Relaxed structures: HfO2

Films of HfO2 with (100) faces were cut to different thicknesses. Each has the bulk's composition, and bare surfaces. The in-plane lattice was held at the bulk's, and all atoms relaxed.

The (100) surface of HfO2 (I41/amd), 4.0 Å film, relaxed in r2SCAN (VASP):
12
Lattice="10.474 0 0 0 3.979 0 0 0 15.011" pbc="T T F"
O 0.701 0 6.368
O 7.155 1.989 6.368
O 4.765 0 6.598
O 3.091 1.989 6.598
Hf 2.614 0 6.86
Hf 5.241 1.989 6.86
Hf 0.004 0 8.151
Hf 7.851 1.989 8.151
O 8.328 0 8.413
O 10.002 1.989 8.413
O 1.918 0 8.643
O 5.938 1.989 8.643

The (100) surface of HfO2 (I41/amd), 4.0 Å film, relaxed in PBE (VASP):
12
Lattice="10.585 0 0 0 4.0052 0 0 0 15.011" pbc="T T F"
O 0.723 0 6.353
O 7.216 2.003 6.353
O 4.812 0 6.608
O 3.127 2.003 6.608
Hf 2.643 0 6.87
Hf 5.295 2.003 6.87
Hf 0.003 0 8.141
Hf 7.936 2.003 8.141
O 8.419 0 8.403
O 10.104 2.003 8.403
O 1.923 0 8.658
O 6.016 2.003 8.658

The (100) surface of HfO2 (I41/amd), 6.0 Å film, relaxed in r2SCAN (VASP):
18
Lattice="10.474 0 0 0 3.979 0 0 0 17.022" pbc="T T F"
O 4.807 0 6.187
O 3.049 1.989 6.187
Hf 2.616 0 6.582
Hf 5.239 1.989 6.582
O 0.702 0 6.664
O 7.154 1.989 6.664
O 2.68 0 8.511
O 8.377 0 8.511
Hf 10.435 0 8.511
O 5.175 1.989 8.511
Hf 7.895 1.989 8.511
O 9.953 1.989 8.511
O 0.702 0 10.358
Hf 2.616 0 10.44
Hf 5.239 1.989 10.44
O 7.154 1.989 10.358
O 4.807 0 10.835
O 3.049 1.989 10.835

The (100) surface of HfO2 (I41/amd), 6.0 Å film, relaxed in PBE (VASP):
18
Lattice="10.585 0 0 0 4.0052 0 0 0 17.022" pbc="T T F"
O 4.859 0 6.161
O 3.08 2.003 6.161
Hf 2.654 0 6.575
Hf 5.285 2.003 6.575
O 0.725 0 6.668
O 7.214 2.003 6.668
O 2.757 0 8.511
O 8.47 0 8.511
Hf 10.538 0 8.511
O 5.182 2.003 8.511
Hf 7.986 2.003 8.511
O 10.054 2.003 8.511
O 0.725 0 10.354
Hf 2.654 0 10.447
Hf 5.285 2.003 10.447
O 7.214 2.003 10.354
O 4.859 0 10.861
O 3.08 2.003 10.861

The (100) surface of HfO2 (I41/amd), 8.0 Å film, relaxed in r2SCAN (VASP):
24
Lattice="10.474 0 0 0 3.979 0 0 0 19.033" pbc="T T F"
O 4.778 0 6.412
O 3.078 1.989 6.412
O 0.685 0 6.502
O 7.17 1.989 6.502
Hf 2.598 0 6.718
Hf 5.257 1.989 6.718
O 8.359 0 8.399
Hf 10.468 0 8.354
Hf 7.862 1.989 8.354
O 9.97 1.989 8.399
O 2.202 0 8.613
O 5.654 1.989 8.613
O 0.417 0 10.42
O 7.439 1.989 10.42
O 4.733 0 10.634
O 3.122 1.989 10.634
Hf 2.625 0 10.679
Hf 5.231 1.989 10.679
Hf 0.02 0 12.315
Hf 7.835 1.989 12.315
O 1.933 0 12.531
O 5.922 1.989 12.531
O 8.315 0 12.621
O 10.015 1.989 12.621

The (100) surface of HfO2 (I41/amd), 8.0 Å film, relaxed in PBE (VASP):
24
Lattice="10.585 0 0 0 4.0052 0 0 0 19.033" pbc="T T F"
O 4.826 0 6.398
O 3.113 2.003 6.398
O 0.704 0 6.478
O 7.235 2.003 6.478
Hf 2.629 0 6.709
Hf 5.309 2.003 6.709
Hf 10.578 0 8.336
Hf 7.945 2.003 8.336
O 8.454 0 8.375
O 10.07 2.003 8.375
O 2.222 0 8.614
O 5.717 2.003 8.614
O 0.425 0 10.419
O 7.514 2.003 10.419
Hf 2.653 0 10.697
O 4.777 0 10.658
O 3.161 2.003 10.658
Hf 5.286 2.003 10.697
Hf 0.017 0 12.324
Hf 7.922 2.003 12.324
O 1.942 0 12.555
O 8.406 0 12.635
O 5.996 2.003 12.555
O 10.118 2.003 12.635

The (100) surface of HfO2 (I41/amd), 8.0 Å film, relaxed in PBEsol (SIESTA):
24
Lattice="10.5137 0 0 0 3.9742 0 0 0 19.033" pbc="T T F"
O 4.79 0 6.42
O 3.096 1.987 6.42
O 0.698 0 6.494
O 7.187 1.987 6.494
Hf 2.612 0 6.733
Hf 5.273 1.987 6.733
Hf 10.511 0 8.341
Hf 7.888 1.987 8.341
O 8.398 0 8.382
O 10.001 1.987 8.382
O 2.201 0 8.625
O 5.684 1.987 8.625
O 0.427 0 10.408
O 7.458 1.987 10.408
Hf 2.631 0 10.692
O 4.744 0 10.651
O 3.141 1.987 10.651
Hf 5.254 1.987 10.692
Hf 0.016 0 12.3
Hf 7.869 1.987 12.3
O 1.93 0 12.539
O 5.955 1.987 12.539
O 8.352 0 12.613
O 10.046 1.987 12.613
